Relaxed structures: Au2AlGaO4

In Au2AlGaO4, every Ga atom was replaced by Fe or In. Each began in the structure of Au2AlGaO4, and the atoms and the lattice relaxed within its symmetry.

Au2AlGaO4 (R-3m), relaxed in r2SCAN (our DFT code):
{"group": "R-3m", "cell": {"a": 2.951, "c": 36.841}, "sites": [["Al", "3a", 0, 0, 0], ["Au", "6c", 0, 0, 0.251], ["Ga", "3b", 0, 0, 0.5], ["O", "6c", 0, 0, 0.194], ["O", "6c", 0, 0, 0.3081]]}

Au2AlGaO4 (R-3m), relaxed in PBEsol (our DFT code):
{"group": "R-3m", "cell": {"a": 2.947, "c": 36.718}, "sites": [["Al", "3a", 0, 0, 0], ["Au", "6c", 0, 0, 0.251], ["Ga", "3b", 0, 0, 0.5], ["O", "6c", 0, 0, 0.1943], ["O", "6c", 0, 0, 0.3079]]}

Au2AlGaO4 (R-3m), relaxed in N12 (VASP):
{"group": "R-3m", "cell": {"a": 2.941, "c": 36.666}, "sites": [["Al", "3a", 0, 0, 0], ["Au", "6c", 0, 0, 0.2511], ["Ga", "3b", 0, 0, 0.5], ["O", "6c", 0, 0, 0.194], ["O", "6c", 0, 0, 0.3084]]}

Au2AlGaO4 (R-3m), relaxed in HISS (our DFT code):
{"group": "R-3m", "cell": {"a": 2.952, "c": 36.365}, "sites": [["Al", "3b", 0, 0, 0.5], ["Au", "6c", 0, 0, 0.2491], ["Ga", "3a", 0, 0, 0], ["O", "6c", 0, 0, 0.1921], ["O", "6c", 0, 0, 0.306]]}

Au2AlFeO4 (R-3m), spin-polarized, relaxed in PBEsol (our DFT code) (doubtful):
{"group": "R-3m", "cell": {"a": 2.867, "c": 36.82}, "sites": [["Al", "3a", 0, 0, 0], ["Au", "6c", 0, 0, 0.2497], ["Fe", "3b", 0, 0, 0.5], ["O", "6c", 0, 0, 0.1931], ["O", "6c", 0, 0, 0.3074]]}

Au2AlFeO4 (R-3m), spin-polarized, relaxed in HSE06 (our DFT code):
{"group": "R-3m", "cell": {"a": 2.98, "c": 36.689}, "sites": [["Al", "3b", 0, 0, 0.5], ["Au", "6c", 0, 0, 0.2487], ["Fe", "3a", 0, 0, 0], ["O", "6c", 0, 0, 0.1918], ["O", "6c", 0, 0, 0.3049]]}

Au2AlFeO4 (R-3m), spin-polarized, relaxed in HISS (our DFT code):
{"group": "R-3m", "cell": {"a": 2.977, "c": 36.449}, "sites": [["Al", "3a", 0, 0, 0], ["Au", "6c", 0, 0, 0.2513], ["Fe", "3b", 0, 0, 0.5], ["O", "6c", 0, 0, 0.195], ["O", "6c", 0, 0, 0.3081]]}

Au2AlInO4 (R-3m), relaxed in PBEsol (our DFT code):
{"group": "R-3m", "cell": {"a": 3.085, "c": 37.125}, "sites": [["Al", "3a", 0, 0, 0], ["Au", "6c", 0, 0, 0.2536], ["In", "3b", 0, 0, 0.5], ["O", "6c", 0, 0, 0.1982], ["O", "6c", 0, 0, 0.3093]]}

Au2AlInO4 (R-3m), relaxed in N12 (VASP):
{"group": "R-3m", "cell": {"a": 3.081, "c": 37.055}, "sites": [["Al", "3a", 0, 0, 0], ["Au", "6c", 0, 0, 0.2536], ["In", "3b", 0, 0, 0.5], ["O", "6c", 0, 0, 0.1978], ["O", "6c", 0, 0, 0.3097]]}

Au2AlInO4 (R-3m), relaxed in HSE06 (our DFT code):
{"group": "R-3m", "cell": {"a": 3.104, "c": 36.989}, "sites": [["Al", "3b", 0, 0, 0.5], ["Au", "6c", 0, 0, 0.2466], ["In", "3a", 0, 0, 0], ["O", "6c", 0, 0, 0.1906], ["O", "6c", 0, 0, 0.3023]]}

Au2AlInO4 (R-3m), relaxed in HISS (our DFT code):
{"group": "R-3m", "cell": {"a": 3.095, "c": 36.753}, "sites": [["Al", "3b", 0, 0, 0.5], ["Au", "6c", 0, 0, 0.2467], ["In", "3a", 0, 0, 0], ["O", "6c", 0, 0, 0.1908], ["O", "6c", 0, 0, 0.3025]]}

Au2AlInO4 (R-3m), held on the lattice of Au2AlGaO4, relaxed in r2SCAN (our DFT code):
{"group": "R-3m", "cell": {"a": 2.951, "c": 36.844}, "sites": [["Al", "3a", 0, 0, 0], ["Au", "6c", 0, 0, 0.2539], ["In", "3b", 0, 0, 0.5], ["O", "6c", 0, 0, 0.1989], ["O", "6c", 0, 0, 0.3092]]}

Au2AlInO4 (R-3m), held on the lattice of Au2AlGaO4, relaxed in PBEsol (our DFT code):
{"group": "R-3m", "cell": {"a": 2.947, "c": 36.721}, "sites": [["Al", "3a", 0, 0, 0], ["Au", "6c", 0, 0, 0.254], ["In", "3b", 0, 0, 0.5], ["O", "6c", 0, 0, 0.1993], ["O", "6c", 0, 0, 0.3091]]}

Au2AlInO4 (R-3m), held on the lattice of Au2AlGaO4, relaxed in N12 (VASP):
{"group": "R-3m", "cell": {"a": 2.941, "c": 36.669}, "sites": [["Al", "3a", 0, 0, 0], ["Au", "6c", 0, 0, 0.2541], ["In", "3b", 0, 0, 0.5], ["O", "6c", 0, 0, 0.1991], ["O", "6c", 0, 0, 0.3095]]}

Au2AlInO4 (R-3m), held on the lattice of Au2AlGaO4, relaxed in HSE06 (our DFT code):
{"group": "R-3m", "cell": {"a": 2.96, "c": 36.608}, "sites": [["Al", "3b", 0, 0, 0.5], ["Au", "6c", 0, 0, 0.2462], ["In", "3a", 0, 0, 0], ["O", "6c", 0, 0, 0.1909], ["O", "6c", 0, 0, 0.3012]]}

Au2AlInO4 (R-3m), held on the lattice of Au2AlGaO4, relaxed in HISS (our DFT code):
{"group": "R-3m", "cell": {"a": 2.952, "c": 36.366}, "sites": [["Al", "3a", 0, 0, 0], ["Au", "6c", 0, 0, 0.2537], ["In", "3b", 0, 0, 0.5], ["O", "6c", 0, 0, 0.1986], ["O", "6c", 0, 0, 0.309]]}
